Crystal record: MgZn3Se4 (Pm)

MgZn3Se4 was built from MgZn3O4 (Pm; itself made from ZnO by substitution) by replacing O by Se.

Method
We optimised the atoms and lattice with plane-wave PBEsol in VASP, keeping the symmetry. We then ran the hybrid PBE0@PBE (GPAW) and mBJ (VASP) on the result. For comparison we relaxed it with the machine-learned potential MACE-MPA-0.

Computing times, on virtual CPUs of a shared server
Method | k-points | One run
PBEsol (VASP) | 4×6×4 | not given
mBJ (VASP) | 4×6×4 | not given
PBE0@PBE (GPAW) | 2×4×2 | 2.7 min on 4 CPUs
MACE-MPA-0 | n/a | under 1 s on 1 CPU
One run is the wall time to compute the 8-atom cell from scratch, at fixed geometry with those k-points, plus any analysis of its bands, orbitals and charges, which differs between methods.

Structure
The crystal is monoclinic, Pm (No. 6), with a = 6.617 Å, b = 4.032 Å, c = 7.006 Å, β = 90.0°. Its sites are Se 1b (0.875, 1/2, 0.833), 1a (0.374, 0, 0.676), 1a (0.891, 0, 0.335), 1b (0.371, 1/2, 0.155); Mg 1a (0.503, 0, 0.333); Zn 1b (0.503, 1/2, 0.832), 1a (0.003, 0, 0.671), 1b (0.002, 1/2, 0.163). Mg has 4 Se at 2.53 to 2.57 Å; Zn has 4 Se at 2.42 to 2.47 Å.

Properties
Property | Method and value
Band gap (eV) | PBEsol gives 1.45, PBE0@PBE gives 3.30, mBJ gives 3.02
Formation energy (eV/atom) | PBEsol gives −0.789, MACE-MPA-0 gives −0.849
Volume per atom (Å³) | PBEsol gives 23.36, MACE-MPA-0 gives 24.63
Bulk modulus (GPa) | MACE-MPA-0 gives 53
Harmonic-mean electron mass (m_e) | PBEsol gives 0.114, mBJ gives 0.212
Harmonic-mean hole mass (m_e) | PBEsol gives 0.31, mBJ gives 0.50

In PBEsol the gap is direct; the valence edge is mainly Se p; the conduction edge is mainly Zn s and Se s.

Stability
At 0 K, MACE-MPA-0 finds no imaginary vibration in a supercell of 32 atoms.